Relaxed structures: WMoSTe3

In WMoSTe3, one Te atom in 12 (site 1 of 3) was replaced by As, Sb or I. All runs used one cell of 24 atoms, in which the atoms and the lattice relaxed.

WMoSTe3 (Cm), relaxed in r2SCAN+rVV10:
{"group": "Cm", "cell": {"a": 6.887, "b": 27.877, "c": 3.445, "beta": 119.97}, "sites": [["Mo", "2a", 0.3154, 0.5, 0.3149], ["Mo", "2a", 0.3552, 0, 0.3555], ["S", "4b", 0.1701, 0.4457, 0.6699], ["Te", "4b", 0.1659, 0.064, 0.6665], ["Te", "4b", 0.3303, 0.316, 0.3301], ["Te", "4b", 0.3333, 0.1841, 0.3332], ["W", "4b", 0.1651, 0.2497, 0.6651]]}

WMoSTe3 (started in Cm), relaxed in rVV10 (doubtful: it relaxed to a cell whose proportions differ from the given one's by over 8%):
{"group": "Imm2", "cell": {"a": 3.499, "b": 27.919, "c": 6.057}, "sites": [["Mo", "2a", 0, 0, 0.6441], ["Mo", "2b", 0, 0.5, 0.6861], ["S", "4d", 0, 0.055, 0.3302], ["Te", "4d", 0, 0.1831, 0.6661], ["Te", "4d", 0, 0.317, 0.6696], ["Te", "4d", 0, 0.4352, 0.3346], ["W", "4d", 0, 0.2503, 0.3345]]}

As substituting for Te (site 1 of 3) in WMoSTe3 (Cm), 1 in 12, spin-polarized, relaxed in r2SCAN+rVV10:
24
Lattice="3.4399 -0.0098 -5.961 3.4398 0.0103 5.961 -1.721 -13.6668 -3.0054" pbc="T T T"
Mo 1.695 -13.592 -6.865
S 1.72 -12.085 -4.979
W 1.732 -6.891 -4.992
Mo -0.001 -13.575 -4.109
Mo 3.438 -13.585 -4.082
Te 3.44 -8.744 -3.989
Te 3.44 -5.049 -3.989
As 3.438 -12.051 -2.018
Te -0.002 -11.823 -2.018
W 0.001 -6.905 -1.995
W 3.439 -6.894 -2.01
S 3.433 -1.428 -1.962
Te 1.731 -8.732 -1.006
Te 5.148 -8.731 -1.005
Te 1.718 -5.045 -1.025
Te 5.161 -5.046 -1.026
Mo 1.742 -13.582 -0.904
S 1.717 -12.075 0.982
W 1.707 -6.882 0.968
Te 1.72 -1.688 0.988
Te 5.159 -1.729 0.989
Te 3.44 -8.709 1.96
Te 3.439 -5.059 1.973
S 3.446 -1.418 3.999

As substituting for Te (site 1 of 3) in WMoSTe3 (Cm), 1 in 12, spin-polarized, relaxed in rVV10 (doubtful: it relaxed to a cell whose proportions differ from the given one's by over 8%):
24
Lattice="3.4908 -0.0084 -6.0557 3.4908 0.0084 6.0557 -1.7455 -13.7295 -3.0492" pbc="T T T"
Mo 1.718 -13.665 -6.965
S 1.747 -12.134 -5.058
W 1.763 -6.911 -5.071
Mo 0 -13.649 -4.179
Mo 3.49 -13.657 -4.149
Te 3.491 -8.803 -4.048
Te 3.492 -5.036 -4.046
As 3.49 -12.087 -2.052
Te -0.001 -11.875 -2.05
W 0.002 -6.928 -2.016
W 3.49 -6.917 -2.037
S 3.485 -1.461 -1.995
Te 1.758 -8.793 -1.016
Te 5.224 -8.79 -1.015
Te 1.745 -5.028 -1.038
Te 5.237 -5.031 -1.039
Mo 1.772 -13.656 -0.909
S 1.743 -12.125 0.998
W 1.728 -6.904 0.983
Te 5.235 -1.765 1.001
Te 1.746 -1.723 1.001
Te 3.491 -8.761 1.994
Te 3.49 -5.053 2.011
S 3.496 -1.452 4.061

Sb substituting for Te (site 1 of 3) in WMoSTe3 (Cm), 1 in 12, spin-polarized, relaxed in r2SCAN+rVV10:
24
Lattice="3.4482 -0.0006 -5.988 3.4481 0.0011 5.9879 -1.7248 -13.7429 -2.9979" pbc="T T T"
Mo 1.723 -13.72 -6.842
S 1.727 -12.202 -4.976
W 1.727 -6.895 -5.007
Mo -0.001 -13.697 -4.114
Mo 3.447 -13.718 -4.115
Te 3.448 -8.74 -4.009
Te 3.448 -5.066 -3.995
Te -0.001 -11.95 -2.004
Sb 3.447 -11.923 -2.011
W 0 -6.913 -2.005
W 3.448 -6.912 -2.009
S 3.437 -1.485 -1.964
Te 1.728 -8.739 -1.002
Te 5.168 -8.739 -1.002
Te 1.724 -5.064 -1.021
Te 5.172 -5.063 -1.021
Mo 1.723 -13.719 -0.854
S 1.719 -12.201 1.012
W 1.721 -6.894 0.981
Te 1.724 -1.737 0.988
Te 5.172 -1.73 0.995
Te 3.448 -8.732 1.975
Te 3.448 -5.07 1.993
S 3.459 -1.484 4.024

Sb substituting for Te (site 1 of 3) in WMoSTe3 (Cm), 1 in 12, spin-polarized, relaxed in rVV10 (doubtful: it relaxed to a cell whose proportions differ from the given one's by over 8%):
24
Lattice="3.5043 -0.0066 -6.0835 3.5043 0.006 6.0834 -1.7506 -13.7947 -3.058" pbc="T T T"
Mo 1.754 -13.789 -6.961
S 1.758 -12.249 -5.07
W 1.757 -6.91 -5.091
Mo 0.001 -13.765 -4.199
Mo 3.506 -13.786 -4.2
Te 3.505 -8.789 -4.077
Te 3.505 -5.049 -4.063
Te 0.002 -11.99 -2.052
Sb 3.506 -11.962 -2.059
W 0.001 -6.927 -2.04
W 3.505 -6.925 -2.046
S 3.492 -1.521 -1.997
Te 1.757 -8.784 -1.02
Te 5.253 -8.784 -1.019
Te 1.753 -5.043 -1.045
Te 5.257 -5.042 -1.044
Mo 1.753 -13.783 -0.877
S 1.749 -12.243 1.013
W 1.75 -6.904 0.992
Te 1.752 -1.774 1.004
Te 5.256 -1.766 1.01
Te 3.505 -8.775 2.003
Te 3.505 -5.049 2.021
S 3.516 -1.515 4.087

I substituting for Te (site 1 of 3) in WMoSTe3 (Cm), 1 in 12, spin-polarized, relaxed in r2SCAN+rVV10:
24
Lattice="3.4517 -0.0002 -6.0282 3.4604 -0.0005 6.0333 -1.7291 -13.8668 -3.016" pbc="T T T"
S 1.709 -12.309 -4.986
W 1.722 -6.924 -5.028
Mo 3.419 -13.86 -4.21
Te 3.455 -8.754 -4.029
Te 3.454 -5.105 -4.012
Mo 3.457 -0.007 -3.764
Te -0.013 -12.144 -2.024
I 3.471 -12.094 -2.032
W 0.001 -6.939 -2.019
W 3.455 -6.936 -2.012
S 3.467 -1.569 -1.977
Mo 1.75 -0.016 -1.17
Te 1.727 -8.756 -0.997
Te 5.185 -8.754 -0.995
Te 1.727 -5.101 -1.014
Te 5.186 -5.104 -1.011
S 1.734 -12.37 1.009
W 1.734 -6.923 1.002
Te 1.716 -1.755 0.998
Te 5.208 -1.742 0.978
Te 3.457 -8.762 2.003
Te 3.459 -5.099 2.02
Mo 3.456 -0.004 2.166
S 3.449 -1.518 4.021

I substituting for Te (site 1 of 3) in WMoSTe3 (Cm), 1 in 12, spin-polarized, relaxed in rVV10 (doubtful: it relaxed to a cell whose proportions differ from the given one's by over 8%):
24
Lattice="3.5032 0.0028 -6.1148 3.5064 -0.0013 6.1167 -1.7566 -13.8867 -3.0534" pbc="T T T"
S 1.734 -12.333 -5.063
W 1.745 -6.931 -5.099
Mo 3.5 -13.874 -4.272
Te 3.502 -8.798 -4.09
Te 3.501 -5.078 -4.066
Mo 3.496 -0.002 -3.862
I 3.502 -12.081 -2.065
Te -0.006 -12.139 -2.046
W -0.002 -6.951 -2.047
W 3.502 -6.948 -2.042
S 3.516 -1.564 -2.017
Mo 1.754 -0.017 -1.191
Te 1.749 -8.799 -1.009
Te 5.256 -8.798 -1.009
Te 1.749 -5.077 -1.029
Te 5.255 -5.077 -1.029
S 1.764 -12.339 1.05
W 1.755 -6.932 1.018
Te 1.752 -1.778 1.013
Te 5.261 -1.772 0.987
Te 3.503 -8.809 2.028
Te 3.503 -5.075 2.05
Mo 3.512 -0.003 2.246
S 3.496 -1.562 4.096
